Relaxed structures: Ga2Al2N2AsP

Biaxial strain was applied to Ga2Al2N2AsP in the (001) plane. Positive strain is tensile. Indices refer to the conventional cell of the ordered crystal (P2). The atoms and the rest of the lattice relaxed, so that the only stress is the imposed one.

Ga2Al2N2AsP (P2), +0.5% biaxial strain in the (001) plane, relaxed in r2SCAN:
{"group": "P2", "cell": {"a": 4.995, "b": 5.011, "c": 5.008, "beta": 90.13}, "sites": [["Al", "2e", 0.2467, 0.5032, 0.3117], ["As", "1c", 0.5, 0.2595, 0], ["Ga", "2e", 0.2464, 0.9962, 0.708], ["N", "1b", 0, 0.2624, 0.5], ["N", "1d", 0.5, 0.7382, 0.5], ["P", "1a", 0, 0.7411, 0]]}

Ga2Al2N2AsP (P2), +0.5% biaxial strain in the (001) plane, relaxed in PBE:
{"group": "P2", "cell": {"a": 5.037, "b": 5.05, "c": 5.068, "beta": 90.17}, "sites": [["Al", "2e", 0.2462, 0.5036, 0.3134], ["As", "1c", 0.5, 0.262, 0], ["Ga", "2e", 0.2461, 0.9957, 0.7088], ["N", "1b", 0, 0.2635, 0.5], ["N", "1d", 0.5, 0.7371, 0.5], ["P", "1a", 0, 0.7389, 0]]}

Ga2Al2N2AsP (P2), +1% biaxial strain in the (001) plane, relaxed in r2SCAN:
{"group": "P2", "cell": {"a": 4.973, "b": 5.036, "c": 5.033, "beta": 90.13}, "sites": [["Al", "2e", 0.2467, 0.5032, 0.3111], ["As", "1c", 0.5, 0.2593, 0], ["Ga", "2e", 0.2464, 0.9962, 0.7082], ["N", "1b", 0, 0.2626, 0.5], ["N", "1d", 0.5, 0.738, 0.5], ["P", "1a", 0, 0.7413, 0]]}

Ga2Al2N2AsP (P2), +1% biaxial strain in the (001) plane, relaxed in PBE:
{"group": "P2", "cell": {"a": 5.014, "b": 5.075, "c": 5.094, "beta": 90.18}, "sites": [["Al", "2e", 0.2462, 0.5036, 0.3129], ["As", "1c", 0.5, 0.2617, 0], ["Ga", "2e", 0.2461, 0.9957, 0.7089], ["N", "1b", 0, 0.2637, 0.5], ["N", "1d", 0.5, 0.7369, 0.5], ["P", "1a", 0, 0.7391, 0]]}

Ga2Al2N2AsP (P2), +1.5% biaxial strain in the (001) plane, relaxed in r2SCAN:
{"group": "P2", "cell": {"a": 4.95, "b": 5.06, "c": 5.058, "beta": 90.13}, "sites": [["Al", "2e", 0.2467, 0.5032, 0.3106], ["As", "1c", 0.5, 0.2591, 0], ["Ga", "2e", 0.2464, 0.9961, 0.7084], ["N", "1b", 0, 0.2628, 0.5], ["N", "1d", 0.5, 0.7379, 0.5], ["P", "1a", 0, 0.7415, 0]]}

Ga2Al2N2AsP (P2), +1.5% biaxial strain in the (001) plane, relaxed in PBE:
{"group": "P2", "cell": {"a": 4.991, "b": 5.1, "c": 5.119, "beta": 90.18}, "sites": [["Al", "2e", 0.2461, 0.5036, 0.3124], ["As", "1c", 0.5, 0.2615, 0], ["Ga", "2e", 0.2461, 0.9956, 0.709], ["N", "1b", 0, 0.2639, 0.5], ["N", "1d", 0.5, 0.7368, 0.5], ["P", "1a", 0, 0.7393, 0]]}

Ga2Al2N2AsP (P2), +1.5% biaxial strain in the (001) plane, other dimensions held, relaxed in r2SCAN:
{"group": "P2", "cell": {"a": 5.019, "b": 5.06, "c": 5.058, "beta": 90.14}, "sites": [["Al", "2e", 0.2467, 0.5031, 0.311], ["As", "1c", 0.5, 0.2594, 0], ["Ga", "2e", 0.2465, 0.9962, 0.7091], ["N", "1b", 0, 0.2633, 0.5], ["N", "1d", 0.5, 0.7373, 0.5], ["P", "1a", 0, 0.7413, 0]]}

Ga2Al2N2AsP (P2), +1.5% biaxial strain in the (001) plane, other dimensions held, relaxed in PBE:
{"group": "P2", "cell": {"a": 5.06, "b": 5.1, "c": 5.119, "beta": 90.18}, "sites": [["Al", "2e", 0.2462, 0.5035, 0.3127], ["As", "1c", 0.5, 0.2618, 0], ["Ga", "2e", 0.2462, 0.9957, 0.7099], ["N", "1b", 0, 0.2646, 0.5], ["N", "1d", 0.5, 0.736, 0.5], ["P", "1a", 0, 0.7391, 0]]}
